Relaxed structures: NbW3Mo2C3

In NbW3Mo2C3, every Mo atom was replaced by Ti or Ru. Each began in the structure of NbW3Mo2C3, and the atoms and the lattice relaxed within its symmetry.

NbW3Ti2C3 (P3m1), relaxed in PBEsol:
{"group": "P3m1", "cell": {"a": 3.026, "c": 14.281}, "sites": [["C", "1b", "1/3", "2/3", 0.1635], ["C", "1b", "1/3", "2/3", 0.5021], ["C", "1b", "1/3", "2/3", 0.8317], ["Nb", "1a", 0, 0, 0.2531], ["Ti", "1c", "2/3", "1/3", 0.0809], ["Ti", "1c", "2/3", "1/3", 0.7492], ["W", "1a", 0, 0, 0.5846], ["W", "1a", 0, 0, 0.9159], ["W", "1c", "2/3", "1/3", 0.419]]}

NbW3Ru2C3 (P3m1), relaxed in PBEsol:
{"group": "P3m1", "cell": {"a": 3.077, "c": 13.54}, "sites": [["C", "1b", "1/3", "2/3", 0.1527], ["C", "1b", "1/3", "2/3", 0.505], ["C", "1b", "1/3", "2/3", 0.8315], ["Nb", "1a", 0, 0, 0.2479], ["Ru", "1c", "2/3", "1/3", 0.0836], ["Ru", "1c", "2/3", "1/3", 0.7562], ["W", "1a", 0, 0, 0.59], ["W", "1a", 0, 0, 0.9138], ["W", "1c", "2/3", "1/3", 0.4193]]}

NbW3Ti2C3 (P3m1), held on the lattice of NbW3Mo2C3, relaxed in r2SCAN:
{"group": "P3m1", "cell": {"a": 3.071, "c": 14.035}, "sites": [["C", "1b", "1/3", "2/3", 0.164], ["C", "1b", "1/3", "2/3", 0.5022], ["C", "1b", "1/3", "2/3", 0.8317], ["Nb", "1a", 0, 0, 0.2537], ["Ti", "1c", "2/3", "1/3", 0.0803], ["Ti", "1c", "2/3", "1/3", 0.7484], ["W", "1a", 0, 0, 0.5845], ["W", "1a", 0, 0, 0.9161], ["W", "1c", "2/3", "1/3", 0.4192]]}

NbW3Ti2C3 (P3m1), held on the lattice of NbW3Mo2C3, relaxed in PBEsol:
{"group": "P3m1", "cell": {"a": 3.053, "c": 13.974}, "sites": [["C", "1b", "1/3", "2/3", 0.1636], ["C", "1b", "1/3", "2/3", 0.5022], ["C", "1b", "1/3", "2/3", 0.8317], ["Nb", "1a", 0, 0, 0.2532], ["Ti", "1c", "2/3", "1/3", 0.0804], ["Ti", "1c", "2/3", "1/3", 0.7491], ["W", "1a", 0, 0, 0.5847], ["W", "1a", 0, 0, 0.916], ["W", "1c", "2/3", "1/3", 0.4191]]}
